Tetragonal MgZnSi2P4 from first principles

The starting structure is a calculated one from the Open Quantum Materials Database.

Our DFT code relaxed the cell in HSE06, with our DFT code's soft PAW datasets, plane waves to 420 eV, Gaussian smearing of 0.02 eV. That geometry also served for GLLB-SC (GPAW). A copy was also relaxed with r2SCAN (our DFT code) and the machine-learned potential PET-OMAD-S.

Computing times, on virtual CPUs of a shared AMD EPYC server
Method | k-points | One run
HSE06 (our DFT code) | 7×7×7 | 67 s on 6 CPUs
HSE06 (VASP) | 3×3×3 | not given
r2SCAN (our DFT code) | 7×7×7 | 58 s on 1 CPU
GLLB-SC (GPAW) | 7×7×7 | not given
HISS (our DFT code) | 4×4×4 | 48 s on 1 CPU
PET-OMAD-S | n/a | under 1 s on 1 CPU
One run is the wall time to compute the 8-atom cell from scratch, at fixed geometry with those k-points, plus any analysis of its bands, orbitals and charges, which differs between methods. Semilocal runs correct the energies, forces and stresses of HSE06 (VASP) for a coarse k-mesh, and a single run's time leaves them out.

The formation energy's elemental references include orthorhombic P.

The crystal is tetragonal (I-4). Its primitive cell in extended XYZ format, in Å:
8
Lattice="-2.7701 2.7701 5.2057 2.7701 -2.7701 5.2057 2.7701 2.7701 -5.2057" pbc="T T T"
Mg 0 0 0
Si 0 0 5.206
Si 0 2.77 2.603
P 1.344 -1.21 6.542
P 1.56 1.426 -1.336
P 1.426 3.981 1.336
P 1.21 1.344 3.869
Zn 2.77 0 2.603

Mg has 4 P at 2.50 Å; Zn has 4 P at 2.42 Å; Si has 4 P at 2.25 to 2.26 Å.

At 0 K, PBEsol in our DFT code finds no imaginary vibration at the zone centre.

Band gap (eV): HSE06 gives 2.02, r2SCAN gives 1.60, GLLB-SC gives 2.39
Formation energy (eV/atom): HSE06 gives −0.433, r2SCAN gives −0.449, PET-OMAD-S gives −0.350
Volume per atom (Å³): HSE06 gives 19.97, r2SCAN gives 19.91, PET-OMAD-S gives 19.74
Bulk modulus (GPa): PET-OMAD-S gives 82
Harmonic-mean electron mass (m_e): r2SCAN gives 0.335
Harmonic-mean hole mass (m_e): r2SCAN gives 0.33

In HSE06 the gap is direct; the valence edge is mainly P p; the conduction edge is mainly Si p and P s.